VIn3O6 (R3)

This crystal was derived from Al2O3 (R-3c) by replacing Al by Ga, then replacing 75% of the Ga by In in an ordered pattern, then replacing Ga by V.

Structure relaxed by PBEsol in the program Quantum ESPRESSO. Also run on that structure: PBE+U (VASP; U = 4.2 eV on Ti d, U = 3.1 eV on V d) and r2SCAN+rVV10 (VASP). Relaxed separately: the machine-learned potential PET-OMat-S.

Computing times, on virtual CPUs of a shared server
Method | k-points | One run
PBEsol (Quantum ESPRESSO) | 7×7×7 | 3.1 min on 8 CPUs
PBE+U (VASP) | 7×7×7 | not given
r2SCAN+rVV10 (VASP) | 7×7×7 | not given
PET-OMat-S | n/a | under 1 s on 1 CPU
One run is the wall time to compute the 10-atom cell from scratch, at fixed geometry with those k-points, plus any analysis of its bands, orbitals and charges, which differs between methods.

The density of states is a broadened average over interpolated bands, and can be 20% or more from the value at the Fermi level itself. The spins were started parallel, and another order may lie lower.

Property | Method and value
Band gap (eV) | PBEsol gives 0.00, PBE+U gives 0.39, r2SCAN+rVV10 gives 0.00
Formation energy (eV/atom) | PBEsol gives −1.773
Spin moment per atom (μB) | PBEsol gives 0.19, PBE+U gives 0.20, r2SCAN+rVV10 gives 0.20
Volume per atom (Å³) | PBEsol gives 11.93, PET-OMat-S gives 12.61
Bulk modulus (GPa) | PET-OMat-S gives 160
Density of states at E_F (states/eV per atom) | PBEsol gives 0.51, r2SCAN+rVV10 gives 0.05

It has no band gap in PBEsol, and the states at the Fermi level are mainly V d. Local-orbital LDA in the program CP2K has no result, as it didn't converge within the allowed steps.

At 0 K, PET-OMat-S finds no imaginary vibration in a supercell of 80 atoms.

The crystal is trigonal, R3 (No. 146, hexagonal axes), with a = 5.403 Å, c = 14.164 Å. Its sites are O 9b (0.2800, 0.2883, 0.2449), 9b (0.3411, 0.0405, 0.0838); In 3a (0, 0, 0.3638), 3a (0, 0, 0.8587), 3a (0, 0, 0.6416); V 3a (0, 0, 0.1498).